Relaxed structures: In2AlGaSSe3

A uniaxial stress strained In2AlGaSSe3 along [1-100]. Positive strain is tensile. Indices refer to the conventional cell of the ordered crystal (P3m1). The atoms and the rest of the lattice relaxed, so that the only stress is the imposed one.

In2AlGaSSe3 (P3m1), relaxed in PBE+D3(BJ) (VASP):
{"group": "P3m1", "cell": {"a": 3.834, "c": 16.356}, "sites": [["Al", "1a", 0, 0, 0.6667], ["Ga", "1c", "2/3", "1/3", 0.1608], ["In", "1a", 0, 0, 0.8292], ["In", "1c", "2/3", "1/3", 0.3213], ["S", "1a", 0, 0, 0.1013], ["Se", "1a", 0, 0, 0.4071], ["Se", "1c", "2/3", "1/3", 0.5985], ["Se", "1c", "2/3", "1/3", 0.9151]]}

In2AlGaSSe3 (P3m1), -1.6% uniaxial strain along [1-100], relaxed in PBE+D3(BJ) (VASP):
{"group": "Cm", "cell": {"a": 6.534, "b": 3.851, "c": 16.407, "beta": 90.01}, "sites": [["Al", "2a", 0.1659, 0.5, 0.333], ["Ga", "2a", 0.3349, 0, 0.8389], ["In", "2a", 0.1668, 0.5, 0.1711], ["In", "2a", 0.3328, 0, 0.679], ["S", "2a", 0.1695, 0.5, 0.8989], ["Se", "2a", 0.1693, 0.5, 0.5927], ["Se", "2a", 0.3302, 0, 0.0847], ["Se", "2a", 0.3305, 0, 0.4017]]}

In2AlGaSSe3 (P3m1), -0.8% uniaxial strain along [1-100], relaxed in PBE+D3(BJ) (VASP):
{"group": "Cm", "cell": {"a": 6.587, "b": 3.842, "c": 16.383, "beta": 90.03}, "sites": [["Al", "2a", 0.1663, 0.5, 0.3331], ["Ga", "2a", 0.3339, 0, 0.8391], ["In", "2a", 0.1668, 0.5, 0.1709], ["In", "2a", 0.3332, 0, 0.6788], ["S", "2a", 0.168, 0.5, 0.8988], ["Se", "2a", 0.168, 0.5, 0.5928], ["Se", "2a", 0.3318, 0, 0.0848], ["Se", "2a", 0.332, 0, 0.4016]]}

In2AlGaSSe3 (P3m1), +0.8% uniaxial strain along [1-100], relaxed in PBE+D3(BJ) (VASP):
{"group": "Cm", "cell": {"a": 6.694, "b": 3.826, "c": 16.327, "beta": 90.0}, "sites": [["Al", "2a", 0.333, 0, 0.6666], ["Ga", "2a", 0.1675, 0.5, 0.1607], ["In", "2a", 0.1664, 0.5, 0.3215], ["In", "2a", 0.3332, 0, 0.8293], ["S", "2a", 0.3346, 0, 0.1014], ["Se", "2a", 0.1652, 0.5, 0.915], ["Se", "2a", 0.1654, 0.5, 0.5985], ["Se", "2a", 0.3346, 0, 0.407]]}

In2AlGaSSe3 (P3m1), +1.6% uniaxial strain along [1-100], relaxed in PBE+D3(BJ) (VASP):
{"group": "Cm", "cell": {"a": 6.747, "b": 3.819, "c": 16.296, "beta": 90.01}, "sites": [["Al", "2a", 0.3321, 0, 0.3336], ["Ga", "2a", 0.1688, 0.5, 0.8395], ["In", "2a", 0.1668, 0.5, 0.6783], ["In", "2a", 0.3328, 0, 0.1705], ["S", "2a", 0.3363, 0, 0.8985], ["Se", "2a", 0.1633, 0.5, 0.0851], ["Se", "2a", 0.1637, 0.5, 0.4014], ["Se", "2a", 0.3363, 0, 0.593]]}

In2AlGaSSe3 (P3m1), +1.6% uniaxial strain along [1-100], other dimensions held, relaxed in PBE+D3(BJ) (VASP):
{"group": "Cm", "cell": {"a": 6.747, "b": 3.834, "c": 16.356, "beta": 90.0}, "sites": [["Al", "2a", 0.3324, 0, 0.3333], ["Ga", "2a", 0.1682, 0.5, 0.8393], ["In", "2a", 0.1666, 0.5, 0.6785], ["In", "2a", 0.3331, 0, 0.1706], ["S", "2a", 0.3355, 0, 0.898], ["Se", "2a", 0.1642, 0.5, 0.0857], ["Se", "2a", 0.1643, 0.5, 0.4008], ["Se", "2a", 0.3356, 0, 0.5937]]}
